Relaxed structures: InGa3As4

Hydrostatic pressure was applied to InGa3As4. The atoms and the lattice relaxed at each pressure.

InGa3As4 (I-42m), relaxed in HSE06:
{"group": "I-42m", "cell": {"a": 5.791, "c": 11.562}, "sites": [["As", "8i", 0.238, 0.238, 0.6297], ["Ga", "2b", 0, 0, 0.5], ["Ga", "4d", 0, 0.5, 0.25], ["In", "2a", 0, 0, 0]]}

InGa3As4 (I-42m), at 1.5 GPa, relaxed in HSE06:
{"group": "I-42m", "cell": {"a": 5.75, "c": 11.48}, "sites": [["As", "8i", 0.2378, 0.2378, 0.6298], ["Ga", "2b", 0, 0, 0.5], ["Ga", "4d", 0, 0.5, 0.25], ["In", "2a", 0, 0, 0]]}

InGa3As4 (I-42m), at 1.5 GPa, relaxed in PBEsol:
{"group": "I-42m", "cell": {"a": 5.727, "c": 11.429}, "sites": [["As", "8i", 0.2374, 0.2374, 0.6299], ["Ga", "2b", 0, 0, 0.5], ["Ga", "4d", 0, 0.5, 0.25], ["In", "2a", 0, 0, 0]]}

InGa3As4 (I-42m), at 1.5 GPa, relaxed in r2SCAN:
{"group": "I-42m", "cell": {"a": 5.739, "c": 11.456}, "sites": [["As", "8i", 0.2373, 0.2373, 0.63], ["Ga", "2b", 0, 0, 0.5], ["Ga", "4d", 0, 0.5, 0.25], ["In", "2a", 0, 0, 0]]}

InGa3As4 (I-42m), at 3 GPa, relaxed in HSE06:
{"group": "I-42m", "cell": {"a": 5.714, "c": 11.407}, "sites": [["As", "8i", 0.2377, 0.2377, 0.6298], ["Ga", "2b", 0, 0, 0.5], ["Ga", "4d", 0, 0.5, 0.25], ["In", "2a", 0, 0, 0]]}

InGa3As4 (I-42m), at 3 GPa, relaxed in PBEsol:
{"group": "I-42m", "cell": {"a": 5.688, "c": 11.353}, "sites": [["As", "8i", 0.2373, 0.2373, 0.63], ["Ga", "2b", 0, 0, 0.5], ["Ga", "4d", 0, 0.5, 0.25], ["In", "2a", 0, 0, 0]]}

InGa3As4 (I-42m), at 3 GPa, relaxed in r2SCAN:
{"group": "I-42m", "cell": {"a": 5.702, "c": 11.384}, "sites": [["As", "8i", 0.2372, 0.2372, 0.63], ["Ga", "2b", 0, 0, 0.5], ["Ga", "4d", 0, 0.5, 0.25], ["In", "2a", 0, 0, 0]]}

InGa3As4 (I-42m), at 6 GPa, relaxed in HSE06:
{"group": "I-42m", "cell": {"a": 5.649, "c": 11.276}, "sites": [["As", "8i", 0.2375, 0.2375, 0.63], ["Ga", "2b", 0, 0, 0.5], ["Ga", "4d", 0, 0.5, 0.25], ["In", "2a", 0, 0, 0]]}

InGa3As4 (I-42m), at 6 GPa, relaxed in PBEsol:
{"group": "I-42m", "cell": {"a": 5.623, "c": 11.219}, "sites": [["As", "8i", 0.2371, 0.2371, 0.6302], ["Ga", "2b", 0, 0, 0.5], ["Ga", "4d", 0, 0.5, 0.25], ["In", "2a", 0, 0, 0]]}

InGa3As4 (I-42m), at 6 GPa, relaxed in r2SCAN:
{"group": "I-42m", "cell": {"a": 5.638, "c": 11.252}, "sites": [["As", "8i", 0.2369, 0.2369, 0.6302], ["Ga", "2b", 0, 0, 0.5], ["Ga", "4d", 0, 0.5, 0.25], ["In", "2a", 0, 0, 0]]}
